Sr2ZrNi3Sb4 (P-4m2)

Sr2ZrNi3Sb4 was built from Sr2ZrPd3Sb4 (P-4m2) by replacing Pd by Ni.

Method
Structure relaxed by PBEsol in a DFT program. Relaxed separately: the hybrid HSE06, the machine-learned potential MACE-MPA-0 and r2SCAN.

Computing times, on virtual CPUs of a shared AMD EPYC server
Method | k-points | One run
PBEsol | 7×7×3 | 38 s on 1 CPU
r2SCAN | 7×7×3 | 43 s on 1 CPU
HSE06 | 7×7×3 | 81 s on 6 CPUs
HISS | 7×7×3 | 73 s on 6 CPUs
MACE-MPA-0 | n/a | under 1 s on 1 CPU
One run is the wall time to compute the 10-atom cell from scratch, at fixed geometry with those k-points, plus any analysis of its bands, orbitals and charges, which differs between methods.

The properties listed below are for a state with no moment on Ni. HSE06 tends to make a metal's bands too wide and its moments too large, so a GGA is often nearer to measurement. The density of states is a broadened average over interpolated bands, and can be 20% or more from the value at the Fermi level itself.

Structure
The crystal is tetragonal (P-4m2). Its primitive cell in POSCAR format:
Sr2ZrNi3Sb4
1.0
4.4576 0 0
0 4.4576 0
0 0 10.9949
Sr Zr Ni Sb
2 1 3 4
Direct
0 0.5 0.2671
0.5 0 0.7329
0 0 0
0.5 0.5 0
0 0.5 0.6144
0.5 0 0.3856
0.5 0.5 0.5
0 0 0.5
0 0.5 0.8478
0.5 0 0.1522

Properties
Formation energy (eV/atom): PBEsol gives −0.590, HSE06 gives −0.659, MACE-MPA-0 gives −0.549, r2SCAN gives −0.621
Volume per atom (Å³): PBEsol gives 21.85, HSE06 gives 22.37, MACE-MPA-0 gives 22.74, r2SCAN gives 22.51
Bulk modulus (GPa): PBEsol gives 83, r2SCAN gives 79
Density of states at E_F (states/eV per atom): PBEsol gives 0.48, HSE06 gives 0.35, r2SCAN gives 0.45
Shear modulus (GPa): PBEsol gives 32, r2SCAN gives 14
Debye temperature from elasticity (K): PBEsol gives 254, r2SCAN gives 173
Highest phonon at Γ (cm⁻¹): PBEsol gives 226, MACE-MPA-0 gives 182, r2SCAN gives 223

It has no band gap in PBEsol, and the states at the Fermi level are mainly Ni d and Zr d. It has none in HSE06 or HISS either.

Stability
At 0 K, PBEsol finds no imaginary vibration at the zone centre, though MACE-MPA-0 finds almost no stiffness against one strain.